Monoclinic InGa4AlNP5 from first principles

InGa4AlNP5 was built from In5AlNP5 (Cm; itself made from InP by substitution) by replacing 80% of the In by Ga in an ordered pattern.

The geometry is from r2SCAN (our DFT code, 500 eV cutoff) under symmetry constraints. Single-point runs followed with the hybrid HSE06 (VASP).

Computing times, on virtual CPUs of a shared AMD EPYC server
Method | k-points | One run
r2SCAN (our DFT code) | 7×4×7 | 2.8 min on 1 CPU
r2SCAN0 (our DFT code) | 4×3×4 | 2.5 min on 2 CPUs
HSE06 (VASP) | 4×2×4 | not given
One run is the wall time to compute the 12-atom cell from scratch, at fixed geometry with those k-points, plus any analysis of its bands, orbitals and charges, which differs between methods. Semilocal runs correct the energies, forces and stresses of r2SCAN0 (our DFT code) for a coarse k-mesh, and a single run's time leaves them out.

The formation energy's elemental references include orthorhombic P.

Method | Band gap (eV) | Formation energy (eV/atom) | Volume per atom (Å³)
r2SCAN | 0.49 | −0.472 | 19.41
HSE06 | 0.97 | n/a | n/a

In r2SCAN the gap is direct; the valence edge is mainly P p. r2SCAN0 typically makes a semiconductor's gap 0.7 eV too wide. The hybrid r2SCAN0 in our DFT code disagrees on the band gap, giving 1.79 eV. PBEsol in our DFT code disagrees on the band gap, giving 0.12 eV. mBJ in the program VASP has no result, as it failed a test of convergence.

At 0 K, r2SCAN finds no imaginary vibration at the zone centre. Its r2SCAN energy of mixing from In5AlNP5 and Ga5AlNP5 in the Cm structure is −42 meV/atom.

{"space_group": "Cm (No. 8)", "abc_angstrom": [19.639, 3.812, 6.593], "angles": [90, 109.28, 90], "sites": [["N", "2a", 0.4533, 0, 0.7686], ["Al", "2a", 0.832, 0, 0.1682], ["P", "2a", 0.6214, 0, 0.6321], ["P", "2a", 0.2973, 0, 0.9535], ["P", "2a", 0.9569, 0, 0.3069], ["P", "2a", 0.1284, 0, 0.1241], ["P", "2a", 0.7938, 0, 0.4671], ["In", "2a", 0.9911, 0, 0.9596], ["Ga", "2a", 0.6654, 0, 0.3412], ["Ga", "2a", 0.3464, 0, 0.6694], ["Ga", "2a", 0.493, 0, 0.5274], ["Ga", "2a", 0.1711, 0, 0.832]]}